Relaxed structures: Na3GaI4

Films of Na3GaI4 with (100) faces were cut to different thicknesses. Each has the bulk's composition, and bare surfaces. The in-plane lattice was held at the bulk's, and all atoms relaxed.

The (100) surface of Na3GaI4 (I4/mmm), 6.4 Å film, relaxed in HSE06:
16
Lattice="13.0791 0 0 0 6.5386 0 0 0 16.2066" pbc="T T F"
I 0 0 6.304
Ga 0 3.269 6.392
I 3.381 3.269 6.37
I 9.699 3.269 6.37
Na 3.249 0 6.711
I 6.54 0 6.694
Na 9.83 0 6.711
Na 6.54 3.269 6.785
Na 0 0 9.422
I 0 3.269 9.513
Na 3.29 3.269 9.495
Na 9.789 3.269 9.495
I 3.159 0 9.836
Ga 6.54 0 9.815
I 9.92 0 9.836
I 6.54 3.269 9.902

The (100) surface of Na3GaI4 (I4/mmm), 6.4 Å film, relaxed in PBEsol:
16
Lattice="12.8518 0 0 0 6.4129 0 0 0 16.2066" pbc="T T F"
I 0 0 6.334
Ga 0 3.206 6.436
I 3.282 3.206 6.383
I 9.569 3.206 6.383
Na 3.181 0 6.715
I 6.426 0 6.711
Na 9.67 0 6.715
Na 6.426 3.206 6.78
Na 0 0 9.427
I 0 3.206 9.495
Na 3.244 3.206 9.491
Na 9.607 3.206 9.491
I 3.143 0 9.823
Ga 6.426 0 9.77
I 9.708 0 9.823
I 6.426 3.206 9.873

The (100) surface of Na3GaI4 (I4/mmm), 6.4 Å film, relaxed in r2SCAN:
16
Lattice="13.0215 0 0 0 6.501 0 0 0 16.2066" pbc="T T F"
I 0 0 6.315
Ga 0 3.251 6.388
I 3.364 3.251 6.377
I 9.657 3.251 6.377
Na 3.228 0 6.706
I 6.511 0 6.732
Na 9.794 0 6.706
Na 6.511 3.251 6.782
Na 0 0 9.425
I 0 3.251 9.474
Na 3.283 3.251 9.501
Na 9.738 3.251 9.501
I 3.146 0 9.83
Ga 6.511 0 9.819
I 9.875 0 9.83
I 6.511 3.251 9.891

The (100) surface of Na3GaI4 (I4/mmm), 9.6 Å film, relaxed in HSE06:
24
Lattice="13.0791 0 0 0 6.5386 0 0 0 19.4132" pbc="T T F"
I 6.54 0 6.326
I 0 0 6.484
Ga 0 3.269 6.515
I 3.332 3.269 6.464
I 9.747 3.269 6.464
Na 3.293 0 6.573
Na 9.787 0 6.573
Na 6.54 3.269 6.559
Na 0 0 9.707
I 3.221 0 9.707
Ga 6.54 0 9.707
I 9.858 0 9.707
I 0 3.269 9.707
Na 3.297 3.269 9.707
I 6.54 3.269 9.707
Na 9.783 3.269 9.707
Na 3.293 0 12.841
Na 9.787 0 12.841
I 0 0 12.929
Ga 0 3.269 12.899
I 3.332 3.269 12.949
Na 6.54 3.269 12.854
I 9.747 3.269 12.949
I 6.54 0 13.087

The (100) surface of Na3GaI4 (I4/mmm), 9.6 Å film, relaxed in PBEsol:
24
Lattice="12.8518 0 0 0 6.4129 0 0 0 19.4132" pbc="T T F"
I 6.426 0 6.412
I 0 0 6.532
I 3.241 3.206 6.503
I 9.611 3.206 6.503
Na 3.221 0 6.595
Na 9.631 0 6.595
Ga 0 3.206 6.608
Na 6.426 3.206 6.594
Na 0 0 9.707
I 3.191 0 9.707
Ga 6.426 0 9.707
I 9.66 0 9.707
I 0 3.206 9.707
Na 3.245 3.206 9.707
I 6.426 3.206 9.707
Na 9.607 3.206 9.707
Na 3.221 0 12.819
Na 9.631 0 12.819
Ga 0 3.206 12.805
Na 6.426 3.206 12.819
I 0 0 12.881
I 3.241 3.206 12.911
I 9.611 3.206 12.911
I 6.426 0 13.001

The (100) surface of Na3GaI4 (I4/mmm), 9.6 Å film, relaxed in r2SCAN:
24
Lattice="13.0215 0 0 0 6.501 0 0 0 19.4132" pbc="T T F"
I 6.511 0 6.343
I 0 0 6.503
Ga 0 3.251 6.546
I 3.311 3.251 6.481
I 9.71 3.251 6.481
Na 3.273 0 6.576
Na 9.749 0 6.576
Na 6.511 3.251 6.566
Na 0 0 9.707
I 3.21 0 9.707
Ga 6.511 0 9.707
I 9.811 0 9.707
I 0 3.251 9.707
Na 3.287 3.251 9.707
I 6.511 3.251 9.707
Na 9.734 3.251 9.707
Na 3.273 0 12.838
Na 9.749 0 12.838
Na 6.511 3.251 12.847
I 0 0 12.91
Ga 0 3.251 12.868
I 3.311 3.251 12.932
I 9.71 3.251 12.932
I 6.511 0 13.07

The (100) surface of Na3GaI4 (I4/mmm), 12.8 Å film, relaxed in HSE06:
32
Lattice="13.0791 0 0 0 6.5386 0 0 0 22.6199" pbc="T T F"
I 0 0 6.397
I 6.54 0 6.412
Ga 0 3.269 6.382
I 3.36 3.269 6.412
I 9.719 3.269 6.412
Na 3.268 0 6.599
Na 9.811 0 6.599
Na 6.54 3.269 6.616
I 0 3.269 9.499
Na 0 0 9.583
Na 3.273 3.269 9.608
Na 9.806 3.269 9.608
I 3.224 0 9.746
Ga 6.54 0 9.662
I 9.855 0 9.746
I 6.54 3.269 9.774
I 0 0 12.845
I 3.316 3.269 12.874
I 9.763 3.269 12.874
Na 3.267 0 13.012
Na 9.812 0 13.012
Ga 0 3.269 12.958
Na 6.54 3.269 13.037
I 6.54 0 13.121
Na 0 0 16.003
Na 3.272 3.269 16.021
Na 9.807 3.269 16.021
I 3.179 0 16.208
Ga 6.54 0 16.238
I 9.9 0 16.208
I 0 3.269 16.208
I 6.54 3.269 16.223

The (100) surface of Na3GaI4 (I4/mmm), 12.8 Å film, relaxed in PBEsol:
32
Lattice="12.8518 0 0 0 6.4129 0 0 0 22.6199" pbc="T T F"
I 0 0 6.483
I 6.426 0 6.526
Ga 0 3.206 6.519
I 3.264 3.206 6.473
I 9.588 3.206 6.473
Na 3.204 0 6.652
Na 9.648 0 6.652
Na 6.426 3.206 6.677
Na 0 0 9.623
I 0 3.206 9.573
Na 3.223 3.206 9.633
Na 9.629 3.206 9.633
Ga 6.426 0 9.722
I 3.197 0 9.775
I 9.655 0 9.775
I 6.426 3.206 9.8
I 0 0 12.82
I 3.229 3.206 12.845
I 9.623 3.206 12.845
Ga 0 3.206 12.898
Na 3.203 0 12.987
I 6.426 0 13.047
Na 9.649 0 12.987
Na 6.426 3.206 12.997
Na 0 0 15.943
Na 3.222 3.206 15.968
Na 9.63 3.206 15.968
I 3.162 0 16.146
Ga 6.426 0 16.101
I 9.69 0 16.146
I 0 3.206 16.093
I 6.426 3.206 16.136

The (100) surface of Na3GaI4 (I4/mmm), 12.8 Å film, relaxed in r2SCAN:
32
Lattice="13.0215 0 0 0 6.501 0 0 0 22.6199" pbc="T T F"
I 0 0 6.428
Ga 0 3.251 6.406
I 3.344 3.251 6.434
I 9.677 3.251 6.434
I 6.511 0 6.458
Na 3.243 0 6.608
Na 9.778 0 6.608
Na 6.511 3.251 6.635
I 0 3.251 9.485
Na 0 0 9.602
Na 3.259 3.251 9.623
Na 9.763 3.251 9.623
Ga 6.511 0 9.665
I 3.215 0 9.752
I 9.807 0 9.752
I 6.511 3.251 9.783
I 0 0 12.837
I 3.296 3.251 12.867
I 9.725 3.251 12.867
Na 3.252 0 12.997
Na 9.769 0 12.997
Ga 0 3.251 12.955
Na 6.511 3.251 13.018
I 6.511 0 13.135
Na 0 0 15.984
Na 3.268 3.251 16.011
Na 9.754 3.251 16.011
I 3.166 0 16.186
Ga 6.511 0 16.214
I 9.855 0 16.186
I 0 3.251 16.161
I 6.511 3.251 16.192

The (100) surface of Na3GaI4 (I4/mmm), 16.0 Å film, relaxed in HSE06:
40
Lattice="13.0791 0 0 0 6.5386 0 0 0 25.8265" pbc="T T F"
I 6.54 0 6.262
I 0 0 6.414
Ga 0 3.269 6.415
I 3.345 3.269 6.416
I 9.734 3.269 6.416
Na 6.54 3.269 6.538
Na 3.285 0 6.557
Na 9.794 0 6.557
Na 0 0 9.612
Ga 6.54 0 9.599
I 0 3.269 9.566
Na 3.282 3.269 9.621
Na 9.797 3.269 9.621
I 3.215 0 9.709
I 9.864 0 9.709
I 6.54 3.269 9.704
I 0 0 12.913
Na 3.285 0 12.913
I 6.54 0 12.913
Na 9.794 0 12.913
Ga 0 3.269 12.913
I 3.305 3.269 12.913
Na 6.54 3.269 12.913
I 9.774 3.269 12.913
I 3.215 0 16.118
I 9.864 0 16.118
I 6.54 3.269 16.122
Na 0 0 16.214
Ga 6.54 0 16.227
Na 3.282 3.269 16.205
Na 9.797 3.269 16.205
I 0 3.269 16.261
Na 3.285 0 19.27
Na 9.794 0 19.27
Na 6.54 3.269 19.289
I 0 0 19.412
Ga 0 3.269 19.411
I 3.345 3.269 19.411
I 9.734 3.269 19.411
I 6.54 0 19.564

The (100) surface of Na3GaI4 (I4/mmm), 16.0 Å film, relaxed in PBEsol:
40
Lattice="12.8518 0 0 0 6.4129 0 0 0 25.8265" pbc="T T F"
I 6.426 0 6.411
I 0 0 6.529
I 3.252 3.206 6.503
I 9.6 3.206 6.503
Na 3.215 0 6.63
Na 9.636 0 6.63
Ga 0 3.206 6.587
Na 6.426 3.206 6.63
Na 0 0 9.684
Ga 6.426 0 9.674
I 0 3.206 9.663
Na 3.23 3.206 9.675
Na 9.622 3.206 9.675
I 3.19 0 9.756
I 9.662 0 9.756
I 6.426 3.206 9.757
I 0 0 12.913
Na 3.224 0 12.913
I 6.426 0 12.913
Na 9.628 0 12.913
Ga 0 3.206 12.913
I 3.219 3.206 12.913
Na 6.426 3.206 12.913
I 9.633 3.206 12.913
Na 0 0 16.143
I 3.19 0 16.07
I 9.662 0 16.07
I 6.426 3.206 16.07
Ga 6.426 0 16.153
I 0 3.206 16.163
Na 3.23 3.206 16.151
Na 9.622 3.206 16.151
Na 3.215 0 19.196
Na 9.636 0 19.196
Ga 0 3.206 19.24
Na 6.426 3.206 19.197
I 0 0 19.298
I 3.252 3.206 19.323
I 9.6 3.206 19.323
I 6.426 0 19.415

The (100) surface of Na3GaI4 (I4/mmm), 16.0 Å film, relaxed in r2SCAN:
40
Lattice="13.0215 0 0 0 6.501 0 0 0 25.8265" pbc="T T F"
I 6.511 0 6.298
I 3.326 3.251 6.448
I 9.695 3.251 6.448
I 0 0 6.458
Ga 0 3.251 6.461
Na 3.265 0 6.575
Na 9.756 0 6.575
Na 6.511 3.251 6.564
Na 0 0 9.639
Ga 6.511 0 9.616
I 0 3.251 9.58
Na 3.271 3.251 9.642
Na 9.751 3.251 9.642
I 3.206 0 9.725
I 9.816 0 9.725
I 6.511 3.251 9.721
I 0 0 12.913
Na 3.272 0 12.913
I 6.511 0 12.913
Na 9.75 0 12.913
Ga 0 3.251 12.913
I 3.284 3.251 12.913
Na 6.511 3.251 12.913
I 9.737 3.251 12.913
I 3.206 0 16.102
I 9.816 0 16.102
I 6.511 3.251 16.105
Na 0 0 16.187
Ga 6.511 0 16.21
I 0 3.251 16.247
Na 3.271 3.251 16.185
Na 9.751 3.251 16.185
Na 3.265 0 19.251
Na 9.756 0 19.251
Na 6.511 3.251 19.263
I 0 0 19.369
Ga 0 3.251 19.366
I 3.326 3.251 19.378
I 9.695 3.251 19.378
I 6.511 0 19.529
